Relaxed structures: Ge4SSe3

In Ge4SSe3, one Se atom in 12 (site 2 of 3) was replaced by Cl or Sb. All runs used one cell of 32 atoms, in which the atoms and the lattice relaxed.

Ge4SSe3 (Pc), relaxed in r2SCAN+rVV10:
{"group": "Pc", "cell": {"a": 5.877, "b": 10.907, "c": 5.874, "beta": 100.59}, "sites": [["Ge", "2a", 0.1812, 0.3744, 0.5683], ["Ge", "2a", 0.3052, 0.1263, 0.9304], ["Ge", "2a", 0.6808, 0.3736, 0.0686], ["Ge", "2a", 0.8246, 0.1203, 0.4406], ["S", "2a", 0.8871, 0.0944, 0.8602], ["Se", "2a", 0.1193, 0.3962, 0.1289], ["Se", "2a", 0.3819, 0.1006, 0.3727], ["Se", "2a", 0.62, 0.3975, 0.6303]]}

Ge4SSe3 (Pc), relaxed in rVV10:
{"group": "Pc", "cell": {"a": 5.945, "b": 11.171, "c": 5.94, "beta": 98.1}, "sites": [["Ge", "2a", 0.1848, 0.376, 0.5644], ["Ge", "2a", 0.3009, 0.1244, 0.9331], ["Ge", "2a", 0.6843, 0.3743, 0.0643], ["Ge", "2a", 0.8218, 0.1183, 0.4459], ["S", "2a", 0.8781, 0.097, 0.8701], ["Se", "2a", 0.1282, 0.3934, 0.1196], ["Se", "2a", 0.3729, 0.1039, 0.3822], ["Se", "2a", 0.629, 0.3955, 0.6204]]}

Cl substituting for Se (site 2 of 3) in Ge4SSe3 (Pc), 1 in 12, relaxed in r2SCAN+rVV10:
32
Lattice="-4.7499 0.0138 -5.8369 6.8137 0.0428 -5.519 -0.0272 -10.9997 0.0474" pbc="T T T"
Se 2.609 -6.589 -10.581
S 1.055 -1.006 -9.357
Se 3.837 -9.836 -9.09
Ge 3.441 -1.324 -9.07
Ge 0.574 -9.636 -8.838
Ge -0.408 -4.103 -8.122
Ge 2.493 -6.789 -8.041
Se -0.757 -6.628 -7.846
Se 5.008 -6.584 -7.676
Se 2.11 -4.285 -7.73
S 0.422 -9.93 -6.405
Se -2.465 -1.159 -6.443
Cl 3.482 -1.045 -6.389
Ge -2.913 -9.605 -6.148
Ge 0.124 -1.335 -6.031
Ge 5.971 -1.26 -5.932
Ge 2.624 -9.1 -5.821
Ge -3.758 -4.122 -5.409
Ge -0.932 -6.947 -5.318
Ge 1.964 -4.015 -5.194
Ge 4.85 -6.817 -5.144
Se -1.257 -4.415 -4.998
Se 1.591 -6.707 -4.914
Se 4.469 -4.319 -4.827
S -0.017 -1.062 -3.635
Se 2.776 -9.902 -3.39
Ge -0.438 -9.671 -3.173
Ge 2.336 -1.434 -3.247
Ge -1.415 -4.114 -2.467
Ge 1.479 -6.954 -2.359
Se 1.097 -4.41 -2.11
S -0.552 -9.945 -0.749

Cl substituting for Se (site 2 of 3) in Ge4SSe3 (Pc), 1 in 12, relaxed in rVV10:
32
Lattice="-4.9319 0.0107 -6.0495 6.8245 0.042 -5.5163 -0.0281 -11.2587 0.0427" pbc="T T T"
S 0.851 -1.06 -9.484
Se 3.671 -10.047 -9.157
Ge 3.299 -1.337 -9.15
Ge 0.408 -9.884 -8.998
Ge -0.533 -4.21 -8.342
Ge 2.406 -6.933 -8.201
Se -0.864 -6.807 -8.084
Se 2.06 -4.352 -7.931
Se -2.681 -1.197 -6.578
S 0.277 -10.165 -6.491
Cl 3.309 -1.1 -6.393
Ge -3.113 -9.836 -6.308
S 6.185 -10.112 -6.23
Ge -0.002 -1.369 -6.126
Ge 2.595 -9.501 -5.947
Ge 5.964 -1.264 -5.902
Ge -3.911 -4.256 -5.611
Ge -1.005 -7.07 -5.47
Se -4.306 -6.829 -5.308
Ge 1.938 -4.137 -5.319
Ge 4.86 -6.956 -5.196
Se -1.324 -4.478 -5.185
Se 1.586 -6.862 -5.054
Se 4.525 -4.384 -4.914
S -0.132 -1.104 -3.665
Se 2.711 -10.124 -3.387
Ge 2.288 -1.458 -3.253
Ge -0.532 -9.909 -3.213
Ge -1.469 -4.219 -2.571
Ge 1.474 -7.067 -2.428
Se -1.823 -6.802 -2.293
Se 1.121 -4.467 -2.18

Sb substituting for Se (site 2 of 3) in Ge4SSe3 (Pc), 1 in 12, relaxed in r2SCAN+rVV10:
32
Lattice="-4.7374 -0.0002 -5.8242 7.1127 -0.0339 -5.7651 0.0334 -10.8118 -0.0276" pbc="T T T"
Se 2.915 -6.638 -10.832
S 1.274 -1.03 -9.492
Ge 0.837 -9.497 -9.062
Ge 3.619 -1.473 -9.134
Ge 2.833 -6.875 -8.302
Ge -0.141 -4.006 -8.347
Se -0.614 -6.482 -7.968
Se 2.361 -4.368 -7.95
Se 5.325 -6.558 -7.947
S 0.652 -9.699 -6.631
Se -2.282 -1.101 -6.577
Sb 3.53 -1.145 -6.467
Ge -2.801 -9.466 -6.238
Ge 0.258 -1.248 -6.181
Ge 2.978 -9.326 -6.112
Ge 6.184 -1.395 -6.05
Ge 5.158 -6.86 -5.436
Ge -0.77 -6.798 -5.442
Ge -3.752 -4.043 -5.42
Ge 2.222 -4.024 -5.434
Se 4.718 -4.357 -5.056
Se -1.232 -4.308 -5.069
Se 1.73 -6.533 -5.043
S 0.164 -1.051 -3.763
Se -2.844 -9.792 -3.685
Se 3.029 -9.649 -3.589
Ge -0.337 -9.548 -3.265
Ge 2.535 -1.323 -3.319
Ge -1.34 -4.011 -2.55
Ge 1.614 -6.79 -2.51
Se 1.15 -4.294 -2.138
S -0.435 -9.847 -0.863

Sb substituting for Se (site 2 of 3) in Ge4SSe3 (Pc), 1 in 12, relaxed in rVV10:
32
Lattice="-4.9293 -0.0028 -6.0526 7.0429 -0.055 -5.7002 0.0491 -11.1193 -0.0451" pbc="T T T"
S 0.969 -1.126 -9.553
Se 4 -10.089 -9.439
Ge 0.61 -9.832 -9.183
Ge 3.393 -1.529 -9.179
Ge -0.319 -4.167 -8.559
Ge 2.698 -7.045 -8.464
Se -0.724 -6.731 -8.235
Se 2.269 -4.461 -8.154
S 0.41 -9.984 -6.674
Se -2.567 -1.185 -6.662
Ge -3.02 -9.769 -6.385
Sb 3.345 -1.192 -6.429
Ge 0.042 -1.284 -6.208
Ge 2.782 -9.59 -6.095
Ge 6.072 -1.43 -5.964
Ge -3.833 -4.173 -5.707
Ge -0.856 -6.997 -5.628
Ge 2.192 -4.169 -5.57
Ge 5.141 -7.046 -5.467
Se -4.257 -6.796 -5.376
Se -1.24 -4.418 -5.305
Se 1.732 -6.767 -5.206
Se 4.744 -4.463 -5.126
S -0.04 -1.105 -3.72
Se 2.905 -9.93 -3.503
Ge -0.46 -9.835 -3.281
Ge 2.395 -1.365 -3.26
Ge -1.355 -4.135 -2.702
Ge 1.622 -6.975 -2.583
Se -1.77 -6.717 -2.363
Se 1.22 -4.389 -2.278
S -0.539 -10.083 -0.807
